Crystal record: Cd5Hg7S12 (Pm)

This crystal was modelled from CdS (R3m) by replacing 58.3% of the Cd by Hg in an ordered pattern.

Method
The geometry is from PBEsol (VASP, 450 eV cutoff) under symmetry constraints. Single-point runs followed with the hybrid HSE06 (VASP). Values from the machine-learned potential MACE-MPA-0+D3(BJ) follow a separate relaxation.

Computing times, on virtual CPUs of a shared AMD EPYC server
Method | k-points | One run
PBEsol (VASP) | 5×3×1 | not given
MS0 (VASP) | 5×3×1 | not given
r2SCAN (Quantum ESPRESSO) | 5×3×1 | 5.6 min on 8 CPUs
HSEsol (VASP) | 3×2×1 | not given
HSE06 (VASP) | 3×2×1 | not given
MACE-MPA-0+D3(BJ) | n/a | under 1 s on 1 CPU
One run is the wall time to compute the 24-atom cell from scratch, at fixed geometry with those k-points, plus any analysis of its bands, orbitals and charges, which differs between methods.

Spin-orbit coupling is left out of the properties listed below, though the crystal holds Hg. The formation energy's elemental references include the S8 molecule.

Properties
Method | Band gap (eV) | Formation energy (eV/atom) | Volume per atom (Å³)
PBEsol | 0.04 | −0.354 | 25.23
HSE06 | 1.11 | n/a | n/a
MACE-MPA-0+D3(BJ) | n/a | −0.401 | 25.77

The PBEsol gap is so narrow that the bands may be crossed or inverted.

Stability
At 0 K, MACE-MPA-0+D3(BJ) finds no imaginary vibration in a supercell of 48 atoms. Its PBEsol energy of mixing from CdS and HgS in the R3m structure is +4 meV/atom.

Structure
The crystal is monoclinic (Pm). Its primitive cell in POSCAR format:
Cd5Hg7S12
1.0
4.154 0 0
0 7.176 0.0014
0 -2.3881 20.3112
S Hg Cd
12 7 5
Direct
0.5 0.4543 0.8755
0 0.9581 0.8735
0.5 0.3509 0.5425
0 0.8464 0.5408
0.5 0.2368 0.2092
0 0.7371 0.2087
0 0.5666 0.7077
0.5 0.0705 0.7082
0.5 0.8457 0.0409
0 0.349 0.0411
0 0.1275 0.3746
0.5 0.6232 0.3756
0 0.0006 0.9992
0 0.8881 0.6664
0 0.7782 0.3341
0 0.6085 0.8334
0.5 0.8896 0.1663
0 0.3892 0.1667
0 0.1691 0.5003
0.5 0.4993 0.0001
0.5 0.3888 0.6669
0.5 0.2777 0.3337
0.5 0.1089 0.8328
0.5 0.6684 0.5002